Relaxed structures from a DFT study of Pd on W's site in WSe2 (P63/mmc)

They can include metastable forms and reference structures, such as a clean host or a free molecule. Learned potentials proposed many of the starting structures, and made any amorphous part.

A periodic cell (PdSe76W37, charge -1, atomic moments summing to 0.8 μB), relaxed in r2SCAN+rVV10:
114
Lattice="-11.5501 -8.5737 0 -13.2001 5.7158 0 -6.6001 0 -13.1509" pbc="T T T"
Se -18.176 -4.688 -11.554
Se -26.371 -1.93 -11.556
Se -16.521 -1.864 -11.551
Se -11.609 0.938 -11.552
Se -16.416 -7.637 -11.496
Se -24.758 -4.765 -11.525
Se -14.881 -4.755 -11.52
Se -21.481 -4.742 -11.54
Se -23.108 -1.887 -11.529
Se -19.827 -1.87 -11.54
Se -13.235 -1.901 -11.529
Se -9.963 -1.926 -11.542
Se -24.779 0.952 -11.527
Se -21.473 0.974 -11.532
Se -18.182 0.973 -11.527
Se -14.873 0.959 -11.533
Se -8.352 0.957 -11.48
Se -19.828 3.846 -11.49
Se -16.485 3.786 -11.54
W -14.735 -6.665 -9.858
W -26.405 -3.818 -9.86
W -23.112 -3.797 -9.868
W -19.855 -3.774 -9.889
W -13.228 -3.802 -9.867
W -16.529 -3.748 -9.888
W -24.765 -0.957 -9.865
W -11.589 -0.955 -9.861
W -21.463 -0.919 -9.866
W -18.17 -0.936 -9.872
W -14.882 -0.935 -9.867
W -23.133 1.903 -9.862
W -19.83 1.916 -9.859
W -16.515 1.902 -9.863
W -13.224 1.897 -9.863
W -10.04 1.946 -9.86
Pd -18.157 -7.313 -9.81
W -8.381 -0.974 -9.849
W -18.07 4.736 -9.849
Se -18.173 -4.767 -8.272
Se -16.379 -7.663 -8.174
Se -11.583 -4.765 -8.202
Se -21.468 -4.732 -8.204
Se -14.893 -4.745 -8.222
Se -26.363 -1.928 -8.166
Se -23.106 -1.889 -8.203
Se -19.82 -1.889 -8.209
Se -16.527 -1.881 -8.197
Se -13.24 -1.903 -8.201
Se -9.973 -1.936 -8.174
Se -11.613 0.939 -8.171
Se -8.389 0.932 -8.192
Se -21.474 0.967 -8.193
Se -18.179 0.963 -8.202
Se -14.873 0.954 -8.196
Se -19.827 3.834 -8.213
Se -16.474 3.775 -8.176
Se -13.202 3.81 -8.202
Se -18.148 -6.668 -4.959
Se -23.101 -3.808 -4.951
Se -19.799 -3.811 -4.96
Se -16.499 -3.811 -4.959
Se -21.452 -0.953 -4.953
Se -18.15 -0.953 -4.956
Se -14.848 -0.953 -4.95
Se -8.252 -0.954 -4.954
Se -4.947 -0.953 -4.953
Se -19.801 1.906 -4.954
Se -9.901 1.905 -4.953
Se -14.847 -6.666 -4.949
Se -11.549 -6.665 -4.946
Se -13.2 -3.81 -4.95
Se -9.903 -3.811 -4.949
Se -11.551 -0.953 -4.948
Se -16.498 1.906 -4.95
Se -13.201 1.908 -4.948
Se -14.848 4.764 -4.946
W -13.198 -7.62 -3.283
W -21.448 -4.761 -3.29
W -18.148 -4.762 -3.295
W -14.85 -4.76 -3.286
W -11.551 -4.761 -3.281
W -8.25 -4.763 -3.289
W -23.099 -1.904 -3.285
W -19.799 -1.906 -3.292
W -16.5 -1.907 -3.291
W -13.2 -1.908 -3.284
W -9.899 -1.906 -3.286
W -6.599 -1.905 -3.29
W -18.15 0.953 -3.29
W -14.849 0.953 -3.285
W -11.55 0.954 -3.286
W -8.248 0.953 -3.292
W -4.949 0.953 -3.29
W -16.499 3.811 -3.285
W -13.199 3.812 -3.283
Se -14.851 -6.667 -1.623
Se -11.548 -6.667 -1.616
Se -23.096 -3.81 -1.621
Se -19.798 -3.811 -1.629
Se -16.502 -3.809 -1.625
Se -13.2 -3.81 -1.615
Se -9.899 -3.811 -1.618
Se -6.601 -3.81 -1.625
Se -21.447 -0.952 -1.624
Se -18.15 -0.953 -1.628
Se -14.852 -0.954 -1.623
Se -11.549 -0.953 -1.621
Se -8.248 -0.951 -1.626
Se -4.951 -0.952 -1.625
Se -16.501 1.904 -1.624
Se -13.199 1.906 -1.62
Se -9.897 1.906 -1.627
Se -6.6 1.907 -1.629
Se -14.85 4.765 -1.618

A periodic cell (PdSe76W37, charge +1, atomic moments summing to 0.9 μB), relaxed in r2SCAN+rVV10:
114
Lattice="-11.5501 -8.5737 0 -13.2001 5.7158 0 -6.6001 0 -13.1509" pbc="T T T"
Se -9.991 -1.977 -11.568
Se -8.439 0.84 -11.639
Se -11.664 0.908 -11.566
Se -16.529 -7.67 -11.462
Se -24.781 -4.786 -11.536
Se -21.46 -4.79 -11.537
Se -14.913 -4.793 -11.485
Se -18.189 -4.707 -11.484
Se -26.414 -1.937 -11.535
Se -23.129 -1.934 -11.536
Se -19.826 -1.879 -11.539
Se -16.531 -1.881 -11.541
Se -13.261 -1.945 -11.537
Se -24.807 0.916 -11.536
Se -21.499 0.93 -11.542
Se -14.903 0.938 -11.534
Se -18.192 0.952 -11.53
Se -19.839 3.793 -11.542
Se -16.513 3.788 -11.54
W -26.422 -3.831 -9.859
W -23.122 -3.845 -9.877
W -19.848 -3.753 -9.859
W -13.238 -3.837 -9.857
W -24.775 -0.981 -9.864
W -21.488 -0.968 -9.87
W -14.888 -0.961 -9.863
W -11.61 -0.988 -9.887
W -8.353 -1.021 -9.923
W -18.175 -0.947 -9.858
W -9.983 1.818 -9.941
W -23.159 1.864 -9.875
W -19.856 1.891 -9.874
W -16.539 1.897 -9.861
W -13.257 1.884 -9.871
W -18.162 4.671 -9.855
W -14.825 -6.74 -9.832
W -16.545 -3.725 -9.831
Pd -17.74 -6.384 -9.727
Se -8.271 0.927 -8.333
Se -21.458 -4.829 -8.245
Se -14.886 -4.778 -8.193
Se -11.59 -4.794 -8.196
Se -26.378 -1.944 -8.171
Se -23.12 -1.942 -8.204
Se -19.838 -1.871 -8.185
Se -13.239 -1.927 -8.201
Se -9.965 -1.945 -8.215
Se -16.519 -1.848 -8.163
Se -21.5 0.936 -8.204
Se -14.889 0.942 -8.195
Se -11.604 0.917 -8.221
Se -18.2 0.961 -8.199
Se -19.872 3.803 -8.225
Se -16.508 3.78 -8.175
Se -13.216 3.782 -8.201
Se -16.431 -7.709 -8.142
Se -18.183 -4.606 -8.124
Se -18.147 -6.667 -4.961
Se -14.844 -6.668 -4.955
Se -11.548 -6.668 -4.952
Se -23.097 -3.809 -4.956
Se -19.799 -3.807 -4.956
Se -16.495 -3.807 -4.956
Se -13.195 -3.81 -4.955
Se -9.897 -3.81 -4.955
Se -21.449 -0.95 -4.954
Se -14.846 -0.951 -4.956
Se -11.547 -0.951 -4.958
Se -4.947 -0.953 -4.954
Se -18.148 -0.95 -4.955
Se -8.249 -0.949 -4.961
Se -19.8 1.907 -4.955
Se -16.498 1.906 -4.955
Se -13.198 1.907 -4.958
Se -9.897 1.906 -4.962
Se -14.848 4.765 -4.954
W -13.198 -7.621 -3.288
W -21.448 -4.763 -3.295
W -18.146 -4.762 -3.296
W -14.846 -4.762 -3.293
W -11.546 -4.762 -3.291
W -8.248 -4.762 -3.291
W -23.097 -1.904 -3.291
W -19.798 -1.902 -3.292
W -16.496 -1.903 -3.292
W -13.196 -1.904 -3.293
W -9.896 -1.903 -3.294
W -6.6 -1.903 -3.293
W -18.148 0.955 -3.293
W -14.847 0.954 -3.293
W -11.546 0.955 -3.295
W -8.248 0.955 -3.297
W -4.947 0.955 -3.295
W -16.496 3.812 -3.292
W -13.197 3.812 -3.295
Se -14.85 -6.667 -1.628
Se -11.548 -6.668 -1.626
Se -23.097 -3.81 -1.629
Se -19.798 -3.81 -1.633
Se -16.497 -3.811 -1.632
Se -13.196 -3.809 -1.629
Se -9.897 -3.807 -1.628
Se -6.598 -3.808 -1.629
Se -21.448 -0.952 -1.627
Se -18.147 -0.951 -1.63
Se -14.847 -0.951 -1.63
Se -4.948 -0.95 -1.631
Se -11.546 -0.95 -1.632
Se -8.248 -0.948 -1.632
Se -16.497 1.906 -1.63
Se -13.197 1.907 -1.632
Se -9.897 1.907 -1.632
Se -6.598 1.907 -1.634
Se -14.847 4.762 -1.628

A periodic cell (PdSe76W37, charge +1, atomic moments summing to 0.9 μB), relaxed in r2SCAN+rVV10:
114
Lattice="-11.5501 -8.5737 0 -13.2001 5.7158 0 -6.6001 0 -13.1509" pbc="T T T"
Se -16.312 -7.754 -11.646
Se -26.34 -1.951 -11.552
Se -9.945 -1.962 -11.567
Se -11.58 0.912 -11.56
Se -8.362 0.883 -11.596
Se -16.434 3.727 -11.572
Se -19.798 3.782 -11.554
Se -24.717 -4.788 -11.534
Se -21.423 -4.752 -11.498
Se -14.91 -4.783 -11.483
Se -23.089 -1.914 -11.525
Se -19.796 -1.903 -11.506
Se -16.51 -1.914 -11.504
Se -13.219 -1.941 -11.528
Se -24.774 0.931 -11.53
Se -21.459 0.941 -11.539
Se -18.15 0.93 -11.533
Se -14.839 0.924 -11.533
Se -18.166 -4.834 -11.349
Pd -18.075 -7.206 -10.062
W -14.776 -6.731 -9.882
W -26.378 -3.856 -9.877
W -23.091 -3.817 -9.854
W -13.217 -3.838 -9.855
W -24.743 -0.969 -9.864
W -14.843 -0.96 -9.857
W -11.556 -0.983 -9.875
W -8.317 -0.998 -9.913
W -21.456 -0.94 -9.857
W -23.114 1.885 -9.872
W -19.803 1.892 -9.881
W -16.489 1.875 -9.87
W -13.189 1.882 -9.868
W -9.985 1.901 -9.879
W -18.06 4.696 -9.918
W -16.538 -3.754 -9.777
W -19.818 -3.747 -9.781
W -18.151 -0.945 -9.839
Se -16.434 -7.676 -8.269
Se -8.24 0.971 -8.313
Se -19.797 3.822 -8.258
Se -21.461 -4.78 -8.18
Se -14.872 -4.813 -8.195
Se -11.557 -4.782 -8.197
Se -26.362 -1.957 -8.198
Se -23.097 -1.907 -8.19
Se -13.202 -1.931 -8.197
Se -9.91 -1.928 -8.203
Se -19.822 -1.837 -8.154
Se -16.485 -1.845 -8.156
Se -14.836 0.943 -8.197
Se -11.563 0.91 -8.191
Se -21.454 0.964 -8.201
Se -18.158 0.968 -8.195
Se -16.469 3.767 -8.201
Se -13.188 3.784 -8.199
Se -18.165 -4.577 -8.056
Se -18.149 -6.666 -4.956
Se -14.849 -6.669 -4.953
Se -11.549 -6.669 -4.95
Se -23.1 -3.809 -4.952
Se -19.802 -3.808 -4.954
Se -16.497 -3.808 -4.954
Se -13.2 -3.811 -4.952
Se -9.902 -3.81 -4.953
Se -21.452 -0.951 -4.95
Se -18.149 -0.952 -4.952
Se -14.849 -0.953 -4.951
Se -11.551 -0.953 -4.951
Se -8.251 -0.951 -4.957
Se -4.95 -0.952 -4.957
Se -19.802 1.907 -4.955
Se -16.501 1.905 -4.954
Se -13.2 1.905 -4.953
Se -9.899 1.904 -4.954
Se -14.85 4.764 -4.953
W -13.199 -7.621 -3.288
W -21.449 -4.764 -3.291
W -18.148 -4.76 -3.294
W -14.849 -4.761 -3.289
W -11.55 -4.763 -3.288
W -8.252 -4.76 -3.29
W -23.1 -1.905 -3.286
W -19.8 -1.904 -3.29
W -16.498 -1.905 -3.288
W -13.199 -1.906 -3.288
W -9.899 -1.905 -3.29
W -6.601 -1.904 -3.293
W -18.152 0.955 -3.291
W -14.85 0.953 -3.29
W -11.55 0.953 -3.29
W -8.248 0.953 -3.292
W -4.951 0.953 -3.292
W -16.501 3.811 -3.292
W -13.2 3.81 -3.291
Se -14.852 -6.667 -1.629
Se -11.55 -6.667 -1.622
Se -23.1 -3.815 -1.629
Se -19.799 -3.81 -1.629
Se -16.499 -3.81 -1.626
Se -13.198 -3.811 -1.623
Se -9.902 -3.809 -1.624
Se -6.602 -3.808 -1.628
Se -18.15 -0.951 -1.627
Se -14.849 -0.952 -1.625
Se -11.549 -0.953 -1.626
Se -8.249 -0.953 -1.628
Se -4.952 -0.953 -1.631
Se -21.447 -0.949 -1.628
Se -16.502 1.906 -1.629
Se -13.2 1.906 -1.627
Se -9.898 1.903 -1.629
Se -6.6 1.907 -1.63
Se -14.852 4.761 -1.629

A periodic cell (PdSe36W17, charge +1, atomic moments summing to 0.7 μB), relaxed in r2SCAN+rVV10:
54
Lattice="9.9001 0 0 4.95 8.5737 0 0 0 13.1509" pbc="T T T"
Se 11.505 6.723 1.54
Se 1.679 0.892 1.618
Se 4.959 0.954 1.578
Se 3.256 3.798 1.64
Se 9.915 3.947 1.647
Se 4.942 6.619 1.599
Se 8.27 6.699 1.562
Se 8.283 0.895 1.702
Se 6.634 3.797 1.654
W 3.342 1.864 3.262
W 6.555 1.859 3.294
W 4.934 4.748 3.284
W 8.254 4.889 3.303
W 11.561 4.917 3.292
W 6.594 7.501 3.259
W 13.154 7.473 3.288
W 9.891 7.654 3.282
Pd 9.62 2.167 3.365
Se 1.583 0.953 4.819
Se 8.229 0.876 4.923
Se 3.256 3.783 4.921
Se 6.618 3.802 4.934
Se 4.925 0.956 4.98
Se 9.906 4.012 4.99
Se 4.954 6.628 4.953
Se 8.245 6.737 5
Se 11.508 6.73 5.037
Se 3.297 1.901 8.199
Se 6.601 1.901 8.199
Se 9.901 1.904 8.197
Se 4.951 4.756 8.201
Se 8.247 4.762 8.202
Se 11.553 4.761 8.203
Se 6.598 7.621 8.201
Se 9.899 7.623 8.206
Se 13.203 7.618 8.203
W 1.653 0.956 9.863
W 4.954 0.959 9.862
W 8.257 0.956 9.861
W 3.306 3.809 9.863
W 6.606 3.808 9.863
W 9.905 3.812 9.86
W 4.956 6.667 9.862
W 8.253 6.671 9.863
W 11.558 6.671 9.862
Se 3.299 1.902 11.525
Se 6.603 1.9 11.526
Se 9.899 1.905 11.524
Se 4.952 4.755 11.524
Se 8.25 4.759 11.522
Se 11.551 4.76 11.521
Se 6.598 7.619 11.524
Se 9.902 7.621 11.519
Se 13.204 7.619 11.523

A periodic cell (PdSe76W37, charge +1, atomic moments summing to 0.7 μB), relaxed in r2SCAN+rVV10:
114
Lattice="-11.5501 -8.5737 0 -13.2001 5.7158 0 -6.6001 0 -13.1509" pbc="T T T"
Se -26.377 -1.919 -11.559
Se -9.947 -1.926 -11.552
Se -16.502 -1.848 -11.55
Se -16.476 3.798 -11.56
Se -16.494 -7.631 -11.497
Se -24.741 -4.758 -11.529
Se -21.43 -4.768 -11.503
Se -18.12 -4.671 -11.501
Se -14.846 -4.749 -11.53
Se -23.097 -1.907 -11.534
Se -19.806 -1.862 -11.541
Se -13.212 -1.904 -11.529
Se -24.753 0.945 -11.535
Se -11.59 0.943 -11.546
Se -8.313 0.896 -11.498
Se -21.46 0.957 -11.535
Se -18.153 0.969 -11.534
Se -14.854 0.964 -11.533
Se -19.812 3.801 -11.542
W -14.777 -6.663 -9.878
W -26.403 -3.807 -9.873
W -23.095 -3.804 -9.863
W -13.197 -3.813 -9.867
W -19.785 -3.722 -9.852
W -16.436 -3.707 -9.861
W -8.303 -1.055 -9.865
W -24.749 -0.962 -9.87
W -11.57 -0.95 -9.864
W -21.461 -0.942 -9.866
W -18.156 -0.928 -9.863
W -14.857 -0.936 -9.864
W -23.115 1.9 -9.868
W -19.808 1.909 -9.87
W -16.5 1.918 -9.868
W -13.21 1.909 -9.865
W -9.973 1.857 -9.856
W -18.127 4.701 -9.892
Pd -18.555 -6.423 -9.815
Se -16.55 -7.584 -8.337
Se -21.439 -4.764 -8.211
Se -14.843 -4.76 -8.207
Se -11.552 -4.773 -8.202
Se -18.126 -4.634 -8.18
Se -26.386 -1.916 -8.19
Se -23.101 -1.903 -8.198
Se -13.212 -1.907 -8.2
Se -9.946 -1.931 -8.178
Se -19.811 -1.848 -8.181
Se -16.5 -1.847 -8.174
Se -11.6 0.94 -8.179
Se -8.346 0.88 -8.196
Se -21.459 0.962 -8.201
Se -18.154 0.976 -8.2
Se -14.857 0.968 -8.198
Se -19.798 3.81 -8.209
Se -16.492 3.819 -8.192
Se -13.199 3.819 -8.205
Se -18.149 -6.667 -4.959
Se -14.851 -6.669 -4.959
Se -11.549 -6.667 -4.957
Se -23.099 -3.809 -4.956
Se -19.8 -3.807 -4.956
Se -16.498 -3.809 -4.955
Se -13.199 -3.81 -4.956
Se -9.899 -3.81 -4.956
Se -21.45 -0.95 -4.955
Se -18.15 -0.952 -4.955
Se -14.849 -0.952 -4.956
Se -11.55 -0.951 -4.956
Se -8.25 -0.952 -4.957
Se -4.949 -0.948 -4.96
Se -19.8 1.906 -4.957
Se -16.5 1.906 -4.958
Se -13.2 1.908 -4.955
Se -9.902 1.908 -4.957
Se -14.849 4.764 -4.957
W -13.199 -7.618 -3.295
W -21.45 -4.761 -3.293
W -18.148 -4.762 -3.294
W -14.848 -4.763 -3.293
W -11.549 -4.762 -3.293
W -8.248 -4.761 -3.292
W -23.099 -1.903 -3.293
W -19.8 -1.902 -3.291
W -16.498 -1.903 -3.293
W -13.199 -1.904 -3.294
W -9.899 -1.903 -3.294
W -6.598 -1.903 -3.296
W -18.148 0.955 -3.294
W -14.849 0.955 -3.294
W -11.549 0.955 -3.293
W -8.249 0.956 -3.296
W -4.949 0.955 -3.295
W -16.5 3.813 -3.296
W -13.198 3.814 -3.293
Se -14.85 -6.669 -1.63
Se -11.551 -6.668 -1.63
Se -23.099 -3.807 -1.628
Se -19.799 -3.81 -1.631
Se -16.498 -3.811 -1.631
Se -13.199 -3.81 -1.63
Se -9.9 -3.809 -1.63
Se -6.598 -3.808 -1.631
Se -21.451 -0.952 -1.628
Se -18.148 -0.95 -1.63
Se -14.849 -0.951 -1.631
Se -11.549 -0.951 -1.631
Se -8.248 -0.95 -1.633
Se -4.95 -0.951 -1.633
Se -16.499 1.908 -1.632
Se -13.2 1.907 -1.631
Se -9.899 1.906 -1.632
Se -6.6 1.907 -1.632
Se -14.851 4.766 -1.632

A periodic cell (PdSe36W17), relaxed in r2SCAN+rVV10:
54
Lattice="9.9001 0 0 4.95 8.5737 0 0 0 13.1509" pbc="T T T"
Se 4.97 0.91 1.525
Se 9.857 3.997 1.48
Se 3.271 3.797 1.634
Se 6.566 3.831 1.594
Se 8.259 6.739 1.571
Se 11.56 6.713 1.583
Se 1.733 0.973 1.712
Se 8.22 1.04 1.737
Se 4.954 6.727 1.674
W 8.195 4.827 3.188
W 11.522 4.825 3.227
W 3.467 1.863 3.308
W 6.428 1.924 3.306
W 4.936 4.761 3.281
W 6.709 7.605 3.325
W 9.917 7.629 3.277
W 13.123 7.624 3.314
Pd 9.93 1.368 3.466
Se 9.888 3.728 4.769
Se 3.247 3.818 4.911
Se 6.614 3.85 4.918
Se 4.95 6.684 4.942
Se 1.849 0.872 5.032
Se 8.106 0.944 4.993
Se 8.311 6.612 4.968
Se 11.522 6.636 4.961
Se 4.97 0.89 5.068
Se 3.302 1.916 8.207
Se 6.598 1.918 8.206
Se 9.9 1.917 8.198
Se 4.947 4.774 8.2
Se 8.251 4.769 8.202
Se 11.546 4.769 8.2
Se 6.599 7.626 8.203
Se 9.901 7.627 8.207
Se 13.198 7.629 8.2
W 1.651 0.966 9.863
W 4.954 0.967 9.867
W 8.256 0.967 9.863
W 3.302 3.826 9.863
W 6.601 3.828 9.865
W 9.903 3.824 9.868
W 4.951 6.683 9.864
W 8.252 6.679 9.864
W 11.556 6.678 9.865
Se 3.297 1.913 11.526
Se 6.603 1.914 11.525
Se 9.9 1.913 11.529
Se 4.947 4.775 11.527
Se 8.246 4.772 11.528
Se 11.551 4.77 11.529
Se 6.597 7.63 11.525
Se 9.902 7.625 11.522
Se 13.199 7.632 11.528

A periodic cell (PdSe36W17, charge +2), relaxed in HSE06:
54
Lattice="9.9001 0 0 4.95 8.5737 0 0 0 13.1509" pbc="T T T"
Se 8.302 6.703 1.512
Se 4.972 0.932 1.59
Se 6.598 3.814 1.63
Se 4.953 6.66 1.626
Se 11.539 6.7 1.588
Se 1.718 0.866 1.687
Se 3.273 3.795 1.658
Se 9.858 3.921 1.679
Se 8.324 0.992 1.751
W 3.373 1.848 3.289
W 6.529 1.926 3.288
Pd 10.085 2.019 3.287
W 4.954 4.764 3.287
W 8.141 4.94 3.286
W 11.536 4.858 3.285
W 6.693 7.435 3.287
W 13.188 7.539 3.285
W 9.894 7.62 3.287
Se 8.324 0.992 4.823
Se 1.717 0.865 4.891
Se 3.272 3.797 4.915
Se 6.599 3.815 4.944
Se 9.86 3.922 4.891
Se 4.952 6.659 4.946
Se 4.972 0.93 4.986
Se 11.541 6.7 4.984
Se 8.303 6.7 5.062
Se 3.307 1.909 8.213
Se 6.611 1.909 8.213
Se 9.909 1.91 8.214
Se 4.955 4.766 8.215
Se 8.257 4.766 8.215
Se 11.559 4.767 8.213
Se 6.607 7.626 8.216
Se 9.912 7.629 8.218
Se 13.209 7.628 8.213
W 1.664 0.964 9.864
W 4.966 0.966 9.862
W 8.266 0.964 9.863
W 3.312 3.819 9.863
W 6.613 3.819 9.864
W 9.915 3.819 9.862
W 4.962 6.678 9.862
W 8.265 6.679 9.863
W 11.568 6.678 9.864
Se 3.308 1.91 11.513
Se 6.61 1.909 11.513
Se 9.909 1.91 11.512
Se 4.955 4.766 11.511
Se 8.259 4.766 11.509
Se 11.557 4.767 11.513
Se 6.606 7.625 11.51
Se 9.913 7.627 11.507
Se 13.209 7.628 11.513

A periodic cell (PdSe36W17, charge +1, net moment 1 μB), relaxed in HSE06:
54
Lattice="9.9001 0 0 4.95 8.5737 0 0 0 13.1509" pbc="T T T"
Se 9.857 4.022 1.485
Se 4.974 0.932 1.615
Se 3.259 3.788 1.634
Se 6.549 3.831 1.607
Se 8.258 6.721 1.573
Se 11.578 6.739 1.598
Se 1.722 0.915 1.687
Se 8.294 1.058 1.747
Se 4.951 6.716 1.674
W 8.189 4.83 3.21
W 11.476 4.817 3.202
W 3.342 1.847 3.304
W 6.53 1.946 3.302
W 4.912 4.769 3.279
W 6.691 7.582 3.328
W 9.917 7.608 3.275
W 13.157 7.638 3.316
Pd 10.002 1.426 3.487
Se 9.857 3.759 4.779
Se 3.223 3.808 4.888
Se 6.581 3.854 4.918
Se 11.531 6.636 4.939
Se 4.945 6.667 4.945
Se 4.982 0.914 4.977
Se 8.164 0.949 4.992
Se 8.311 6.617 4.969
Se 1.847 0.823 5.054
Se 3.301 1.915 8.217
Se 6.596 1.916 8.217
Se 9.899 1.917 8.212
Se 4.944 4.772 8.215
Se 8.248 4.769 8.214
Se 11.545 4.77 8.214
Se 6.598 7.624 8.217
Se 9.899 7.628 8.217
Se 13.197 7.629 8.213
W 1.653 0.966 9.862
W 4.954 0.966 9.866
W 8.256 0.967 9.861
W 3.301 3.825 9.865
W 6.602 3.827 9.864
W 9.903 3.825 9.866
W 4.951 6.682 9.864
W 8.253 6.679 9.864
W 11.555 6.68 9.864
Se 3.296 1.912 11.513
Se 6.601 1.913 11.512
Se 9.898 1.913 11.512
Se 4.944 4.773 11.514
Se 8.245 4.771 11.513
Se 11.547 4.772 11.515
Se 6.596 7.63 11.511
Se 9.899 7.628 11.511
Se 13.197 7.633 11.513

A periodic cell (PdSe36W17), relaxed in HSE06:
54
Lattice="9.9001 0 0 4.95 8.5737 0 0 0 13.1509" pbc="T T T"
Se 1.788 0.817 1.491
Se 11.523 6.709 1.537
Se 4.991 0.94 1.595
Se 3.272 3.794 1.646
Se 4.949 6.623 1.604
Se 8.316 6.643 1.582
Se 6.657 3.785 1.689
Se 9.957 3.879 1.728
Se 8.309 0.884 1.757
W 3.337 1.845 3.226
W 6.626 7.537 3.187
W 6.563 1.833 3.315
W 4.943 4.746 3.28
W 8.292 4.869 3.328
W 11.599 4.933 3.307
W 13.135 7.456 3.304
W 9.918 7.633 3.278
Pd 9.444 2.202 3.464
Se 1.562 0.981 4.741
Se 3.277 3.76 4.896
Se 6.615 3.803 4.929
Se 4.995 6.656 4.907
Se 8.171 0.831 4.975
Se 4.905 0.945 4.95
Se 9.928 4.03 5.014
Se 8.233 6.753 4.956
Se 11.51 6.72 5.055
Se 3.304 1.898 8.213
Se 6.606 1.898 8.213
Se 9.91 1.899 8.212
Se 4.958 4.754 8.213
Se 8.256 4.759 8.214
Se 11.561 4.757 8.217
Se 6.607 7.619 8.214
Se 9.905 7.619 8.219
Se 13.211 7.614 8.217
W 1.663 0.951 9.869
W 4.961 0.956 9.866
W 8.264 0.953 9.864
W 3.314 3.807 9.866
W 6.613 3.807 9.864
W 9.913 3.809 9.863
W 4.965 6.664 9.865
W 8.259 6.668 9.866
W 11.564 6.668 9.865
Se 3.308 1.899 11.519
Se 6.61 1.898 11.517
Se 9.907 1.901 11.518
Se 4.96 4.753 11.516
Se 8.258 4.755 11.514
Se 11.558 4.756 11.514
Se 6.607 7.613 11.518
Se 9.908 7.618 11.513
Se 13.211 7.616 11.514

A periodic cell (PdSe36W17, charge -1, net moment 1 μB), relaxed in HSE06:
54
Lattice="9.9001 0 0 4.95 8.5737 0 0 0 13.1509" pbc="T T T"
Se 9.866 3.947 1.51
Se 4.969 0.912 1.551
Se 3.291 3.813 1.641
Se 6.558 3.843 1.609
Se 8.266 6.71 1.587
Se 11.552 6.702 1.594
Se 1.735 0.978 1.725
Se 4.956 6.744 1.683
Se 8.212 1.036 1.75
W 8.194 4.808 3.211
W 11.529 4.814 3.226
W 3.458 1.89 3.305
W 6.439 1.946 3.303
W 4.936 4.788 3.279
W 6.723 7.606 3.319
W 9.912 7.614 3.277
W 13.106 7.62 3.311
Pd 9.922 1.314 3.446
Se 9.882 3.708 4.766
Se 3.265 3.835 4.9
Se 6.596 3.866 4.917
Se 11.515 6.622 4.949
Se 4.954 6.704 4.927
Se 1.848 0.885 4.999
Se 4.969 0.893 5.04
Se 8.096 0.947 4.969
Se 8.312 6.609 4.955
Se 3.302 1.919 8.216
Se 6.598 1.92 8.216
Se 9.9 1.919 8.209
Se 4.947 4.777 8.212
Se 8.252 4.771 8.211
Se 11.545 4.771 8.211
Se 6.599 7.628 8.213
Se 9.9 7.63 8.218
Se 13.197 7.631 8.212
W 1.653 0.969 9.862
W 4.955 0.968 9.867
W 8.256 0.969 9.863
W 3.302 3.828 9.865
W 6.603 3.83 9.865
W 9.903 3.826 9.868
W 4.952 6.685 9.864
W 8.253 6.679 9.865
W 11.556 6.679 9.866
Se 3.297 1.916 11.516
Se 6.603 1.917 11.516
Se 9.9 1.915 11.518
Se 4.947 4.778 11.518
Se 8.248 4.773 11.521
Se 11.549 4.772 11.521
Se 6.598 7.633 11.515
Se 9.901 7.627 11.514
Se 13.199 7.634 11.517

A periodic cell (PdSe36W17, charge -2), relaxed in HSE06:
54
Lattice="9.9001 0 0 4.95 8.5737 0 0 0 13.1509" pbc="T T T"
Se 4.963 0.92 1.564
Se 9.872 3.825 1.618
Se 3.311 3.851 1.631
Se 6.574 3.867 1.617
Se 11.532 6.647 1.61
Se 8.287 6.663 1.592
Se 1.773 0.963 1.675
Se 8.15 0.994 1.684
Se 4.962 6.745 1.665
Pd 9.903 1.261 3.32
W 3.44 1.95 3.288
W 6.454 1.976 3.287
W 4.948 4.808 3.281
W 8.204 4.805 3.267
W 11.564 4.777 3.271
W 6.744 7.612 3.29
W 9.902 7.596 3.281
W 13.093 7.612 3.289
Se 1.799 0.942 4.928
Se 8.122 0.974 4.915
Se 9.876 3.772 4.881
Se 3.306 3.856 4.93
Se 6.582 3.872 4.939
Se 4.962 6.736 4.911
Se 4.961 0.913 5.007
Se 8.297 6.641 4.967
Se 11.524 6.629 4.95
Se 3.302 1.92 8.21
Se 6.6 1.92 8.21
Se 9.9 1.919 8.203
Se 4.948 4.779 8.205
Se 8.252 4.772 8.201
Se 11.545 4.771 8.2
Se 6.6 7.631 8.207
Se 9.901 7.632 8.21
Se 13.198 7.633 8.206
W 1.654 0.97 9.859
W 4.955 0.97 9.862
W 8.256 0.97 9.859
W 3.301 3.831 9.86
W 6.605 3.832 9.86
W 9.903 3.828 9.861
W 4.953 6.686 9.86
W 8.253 6.678 9.86
W 11.555 6.677 9.861
Se 3.299 1.919 11.513
Se 6.602 1.919 11.513
Se 9.9 1.917 11.515
Se 4.948 4.779 11.515
Se 8.251 4.771 11.52
Se 11.545 4.771 11.52
Se 6.601 7.633 11.512
Se 9.9 7.627 11.511
Se 13.198 7.634 11.514
